Relaxed structures: Cu2CdGeO4

In Cu2CdGeO4, every Ge atom was replaced by Si or Sn. Each began in the structure of Cu2CdGeO4, and the atoms and the lattice relaxed within its symmetry.

Cu2CdGeO4 (P-3m1), unstable to distortion according to a learned potential, relaxed in PBE+D3(BJ) (Quantum ESPRESSO):
{"group": "P-3m1", "cell": {"a": 3.072, "c": 11.432}, "sites": [["Cd", "1b", 0, 0, 0.5], ["Cu", "2d", "1/3", "2/3", 0.7263], ["Ge", "1a", 0, 0, 0], ["O", "2d", "1/3", "2/3", 0.0834], ["O", "2d", "1/3", "2/3", 0.3604]]}

Cu2CdSiO4 (P-3m1), unstable to distortion according to a learned potential, relaxed in PBE+D3(BJ) (Quantum ESPRESSO):
{"group": "P-3m1", "cell": {"a": 2.84, "c": 13.429}, "sites": [["Cd", "1b", 0, 0, 0.5], ["Cu", "2d", "1/3", "2/3", 0.7143], ["O", "2d", "1/3", "2/3", 0.065], ["O", "2d", "1/3", "2/3", 0.373], ["Si", "1a", 0, 0, 0]]}

Cu2CdSnO4 (P-3m1), unstable to distortion according to a learned potential, relaxed in PBE+D3(BJ) (Quantum ESPRESSO):
{"group": "P-3m1", "cell": {"a": 3.282, "c": 11.136}, "sites": [["Cd", "1b", 0, 0, 0.5], ["Cu", "2d", "1/3", "2/3", 0.7015], ["O", "2d", "1/3", "2/3", 0.0911], ["O", "2d", "1/3", "2/3", 0.3622], ["Sn", "1a", 0, 0, 0]]}

Cu2CdSiO4 (P-3m1), held on the lattice of Cu2CdGeO4, relaxed in PBE+D3(BJ) (Quantum ESPRESSO):
{"group": "P-3m1", "cell": {"a": 3.075, "c": 11.423}, "sites": [["Cd", "1b", 0, 0, 0.5], ["Cu", "2d", "1/3", "2/3", 0.7256], ["O", "2d", "1/3", "2/3", 0.0717], ["O", "2d", "1/3", "2/3", 0.3598], ["Si", "1a", 0, 0, 0]]}
